Relaxed structures: PtSe2

In PtSe2, a fraction x of the Se atoms was replaced by Te. Every composition used one cell of 9 atoms with 6 of these sites, and the atoms and the lattice relaxed.

PtSe2 (P-3m1), relaxed in r2SCAN+rVV10+SOC (our DFT code):
{"group": "P-3m1", "cell": {"a": 3.725, "c": 5.308}, "sites": [["Pt", "1a", 0, 0, 0], ["Se", "2d", "1/3", "2/3", 0.2453]]}

Pt3TeSe5 (R3), relaxed in HSE06+D3(BJ) (our DFT code):
{"group": "R3", "cell": {"a": 6.523, "c": 14.448}, "sites": [["Pt", "9b", 0.0063, 0.6719, 0.0011], ["Se", "3a", 0, 0, 0.2463], ["Se", "3a", 0, 0, 0.9149], ["Se", "9b", 0.0022, 0.3277, 0.7545], ["Te", "3a", 0, 0, 0.5719]]}

Pt3Te4Se2 (R3), relaxed in rVV10 (our DFT code):
{"group": "R3", "cell": {"a": 6.982, "c": 15.948}, "sites": [["Pt", "9b", 0.0011, 0.339, 0.0017], ["Se", "3a", 0, 0, 0.4166], ["Se", "3a", 0, 0, 0.7487], ["Te", "3a", 0, 0, 0.0895], ["Te", "9b", 0.0056, 0.6687, 0.58]]}

Pt3Te4Se2 (R3), relaxed in rev-vdW-DF2 (VASP):
{"group": "R3", "cell": {"a": 6.894, "c": 15.458}, "sites": [["Pt", "9b", 0.0013, 0.3394, 0.0019], ["Se", "3a", 0, 0, 0.4178], ["Se", "3a", 0, 0, 0.7498], ["Te", "3a", 0, 0, 0.0905], ["Te", "9b", 0.0058, 0.6688, 0.5787]]}

Pt3Te4Se2 (R3), relaxed in SCAN+rVV10 (VASP):
{"group": "R3", "cell": {"a": 6.803, "c": 15.475}, "sites": [["Pt", "9b", 0.0008, 0.3387, 0.6683], ["Se", "3a", 0, 0, 0.0825], ["Se", "3a", 0, 0, 0.4144], ["Te", "3a", 0, 0, 0.7558], ["Te", "9b", 0.005, 0.6677, 0.2475]]}

Pt3Te4Se2 (R3), relaxed in r2SCAN+rVV10+SOC (our DFT code):
{"group": "R3", "cell": {"a": 6.829, "c": 15.815}, "sites": [["Pt", "9b", 0.001, 0.3392, 0.6685], ["Se", "3a", 0, 0, 0.0821], ["Se", "3a", 0, 0, 0.414], ["Te", "3a", 0, 0, 0.7556], ["Te", "9b", 0.0058, 0.6683, 0.2476]]}

Pt3Te4Se2 (R3), relaxed in HSE06+D3(BJ) (our DFT code):
{"group": "R3", "cell": {"a": 6.779, "c": 14.717}, "sites": [["Pt", "9b", 0.0014, 0.34, 0.0022], ["Se", "3a", 0, 0, 0.4203], ["Se", "3a", 0, 0, 0.7515], ["Te", "3a", 0, 0, 0.092], ["Te", "9b", 0.0066, 0.6693, 0.5766]]}

Pt3Te5Se (R3), relaxed in r2SCAN+D3(BJ) (our DFT code):
{"group": "R3", "cell": {"a": 6.911, "c": 15.785}, "sites": [["Pt", "9b", 0.0059, 0.3381, 0.6675], ["Se", "3a", 0, 0, 0.0797], ["Te", "3a", 0, 0, 0.4204], ["Te", "3a", 0, 0, 0.755], ["Te", "9b", 0.0018, 0.6629, 0.9141]]}

Pt3Te5Se (R3), relaxed in rVV10 (our DFT code):
{"group": "R3", "cell": {"a": 7.059, "c": 16.141}, "sites": [["Pt", "9b", 0.0058, 0.338, 0.6675], ["Se", "3a", 0, 0, 0.0802], ["Te", "3a", 0, 0, 0.4204], ["Te", "3a", 0, 0, 0.7548], ["Te", "9b", 0.0021, 0.6632, 0.914]]}

Pt3Te5Se (R3), relaxed in HSE06+D3(BJ) (our DFT code):
{"group": "R3", "cell": {"a": 6.854, "c": 14.872}, "sites": [["Pt", "9b", 0.0069, 0.3385, 0.6678], ["Se", "3a", 0, 0, 0.0838], ["Te", "3a", 0, 0, 0.423], ["Te", "3a", 0, 0, 0.7582], ["Te", "9b", 0.0028, 0.6628, 0.9106]]}
